Sn2BiNbO6 (R3)

The starting structure is that of SnHfO3 (R-3), with Hf replaced by equal parts of Bi and Nb in one ordered arrangement.

Method
We optimised the atoms and lattice with plane-wave r2SCAN+rVV10 in VASP, keeping the symmetry. We then ran the hybrid HSE06@PBE (GPAW) on the result. For comparison we relaxed it with rev-vdW-DF2 (VASP).

Computing times, on virtual CPUs of a shared Intel Xeon server
Method | k-points | One run
r2SCAN+rVV10 (VASP) | 5×5×5 | not given
rev-vdW-DF2 (VASP) | 5×5×5 | not given
MS2 (VASP) | 5×5×5 | not given
HSE06@PBE (GPAW) | 3×3×3 | 4.2 min on 4 CPUs
One run is the wall time to compute the 10-atom cell from scratch, at fixed geometry with those k-points, plus any analysis of its bands, orbitals and charges, which differs between methods.

Spin-orbit coupling is left out of the properties listed below, though the crystal holds Bi.

Structure
The crystal is trigonal (R3). Its primitive cell in POSCAR format:
Sn2BiNbO6
1.0
-5.5505 0 0
2.7753 -4.8069 0
2.7753 1.6023 6.5715
O Nb Sn Bi
6 1 2 1
Direct
0.5713 0.9851 0.8279
0.8429 0.5863 0.8279
0.8101 0.7005 0.1691
0.2417 0.2566 0.8279
0.0595 0.3589 0.1691
0.4685 0.1096 0.1691
0.667 0.3335 0.0005
0.7781 0.8891 0.6672
0.2251 0.1126 0.3377
0.3357 0.6678 0.0035

Nb has 6 O at 1.98 to 2.02 Å; Sn has 3 O at 2.15 Å; Bi has 6 O at 2.33 to 2.35 Å.

Properties
Property | r2SCAN+rVV10 | HSE06@PBE | rev-vdW-DF2
Band gap (eV) | 2.02 | 2.80 | 1.97
Formation energy (eV/atom) | −1.853 | n/a | −1.847
Volume per atom (Å³) | 17.53 | n/a | 17.80
Harmonic-mean electron mass (m_e) | 1.063 | n/a | 1.208
Harmonic-mean hole mass (m_e) | 0.60 | n/a | 0.67

In r2SCAN+rVV10 the gap is indirect; the valence edge is mainly Sn s and O p; the conduction edge is mainly Nb d and Sn p.